Relaxed structures: GeBi2Sb2Te7

One point defect at a time was put into GeBi2Sb2Te7: Sb-on-Ge antisite; Te vacancy (site 7 of 7); Bi vacancy (site 1 of 2). The perfect cell has 48 atoms. Its lattice was held, and the atoms relaxed.

A neutral Sb-on-Ge antisite in GeBi2Sb2Te7 (P3m1), 48-atom cell, relaxed in rVV10:
{"group": "P3m1", "cell": {"a": 8.835, "c": 24.096}, "sites": [["Bi", "1b", "1/3", "2/3", 0.6596], ["Bi", "1b", "1/3", "2/3", 0.9181], ["Bi", "3d", 0.333, 0.1665, 0.9183], ["Bi", "3d", 0.3343, 0.1671, 0.6555], ["Ge", "3d", 0.5001, 0.0002, 0.496], ["Sb", "1a", 0, 0, 0.4957], ["Sb", "1c", "2/3", "1/3", 0.0882], ["Sb", "1c", "2/3", "1/3", 0.3375], ["Sb", "3d", 0.1666, 0.3331, 0.0877], ["Sb", "3d", 0.1674, 0.3347, 0.3411], ["Te", "1a", 0, 0, 0.0052], ["Te", "1a", 0, 0, 0.2713], ["Te", "1a", 0, 0, 0.7288], ["Te", "1b", "1/3", "2/3", 0.1577], ["Te", "1b", "1/3", "2/3", 0.4258], ["Te", "1c", "2/3", "1/3", 0.5671], ["Te", "1c", "2/3", "1/3", 0.845], ["Te", "3d", 0.0031, 0.5016, 0.2702], ["Te", "3d", 0.1666, 0.3332, 0.8445], ["Te", "3d", 0.1702, 0.3405, 0.5685], ["Te", "3d", 0.3331, 0.1665, 0.1584], ["Te", "3d", 0.3408, 0.1704, 0.4245], ["Te", "3d", 0.5, 0, 0.0052], ["Te", "3d", 0.5018, 0.0035, 0.73]]}

A neutral Te vacancy (site 7 of 7) in GeBi2Sb2Te7 (P3m1), 48-atom cell, relaxed in rVV10:
47
Lattice="8.8354 0 0 -4.4177 7.6517 0 0 0 24.0957" pbc="T T T"
Te 0.031 0.01 0.137
Te 4.445 0.022 0.15
Te -2.195 3.818 0.168
Te 2.257 3.827 0.162
Sb -2.189 6.377 2.144
Sb 2.224 6.375 2.138
Sb 0.018 2.513 2.204
Sb 4.445 2.553 2.205
Te 0.026 5.111 3.846
Te 2.205 1.244 3.898
Te 6.692 1.26 3.898
Te 4.436 5.144 3.851
Te 0.07 7.563 6.547
Te 2.228 3.845 6.551
Te 6.54 3.905 6.566
Sb -2.916 6.418 8.046
Sb 4.381 2.339 8.144
Sb 2.562 6.387 8.078
Sb -0.079 2.826 8.346
Te 2.195 1.265 10.241
Te 6.631 1.253 10.248
Te -0.039 5.065 10.168
Te 4.459 5.109 10.235
Ge 1.978 3.738 11.884
Ge -2.096 3.792 11.904
Ge 4.372 7.563 11.914
Ge 4.366 0.226 12.052
Te 0.007 2.554 13.633
Te -2.193 6.368 13.639
Te 2.219 6.368 13.623
Te 4.421 2.56 13.67
Bi 2.235 1.28 15.795
Bi 6.56 1.253 15.778
Bi -0.02 5.077 15.765
Bi 4.402 5.187 15.795
Te -2.207 3.821 17.537
Te 0.002 0.031 17.57
Te 2.215 3.834 17.55
Te -0.001 7.628 17.57
Te 0.026 2.568 20.36
Te 4.446 2.559 20.356
Te -2.179 6.37 20.371
Te 2.233 6.371 20.372
Bi 2.227 1.273 22.135
Bi 6.651 1.277 22.138
Bi 0.024 5.108 22.168
Bi 4.437 5.087 22.18

A neutral Bi vacancy (site 1 of 2) in GeBi2Sb2Te7 (P3m1), 48-atom cell, spin-polarized, relaxed in rVV10:
{"group": "P3m1", "cell": {"a": 8.835, "c": 24.096}, "sites": [["Bi", "1a", 0, 0, 0.6563], ["Bi", "3d", 0.5026, 0.0052, 0.6611], ["Bi", "3d", 0.503, 0.0059, 0.9122], ["Ge", "1c", "2/3", "1/3", 0.4964], ["Ge", "3d", 0.1669, 0.3338, 0.499], ["Sb", "1b", "1/3", "2/3", 0.072], ["Sb", "1b", "1/3", "2/3", 0.3402], ["Sb", "3d", 0.3345, 0.1673, 0.3412], ["Sb", "3d", 0.335, 0.1675, 0.0867], ["Te", "1a", 0, 0, 0.1581], ["Te", "1a", 0, 0, 0.4269], ["Te", "1b", "1/3", "2/3", 0.5708], ["Te", "1b", "1/3", "2/3", 0.8412], ["Te", "1c", "2/3", "1/3", 0.0034], ["Te", "1c", "2/3", "1/3", 0.2692], ["Te", "1c", "2/3", "1/3", 0.7394], ["Te", "3d", 0.0003, 0.5001, 0.427], ["Te", "3d", 0.0035, 0.5017, 0.1558], ["Te", "3d", 0.1643, 0.3285, 0.0026], ["Te", "3d", 0.1653, 0.3306, 0.7322], ["Te", "3d", 0.1664, 0.3327, 0.2702], ["Te", "3d", 0.3133, 0.1566, 0.8458], ["Te", "3d", 0.3339, 0.167, 0.569]]}
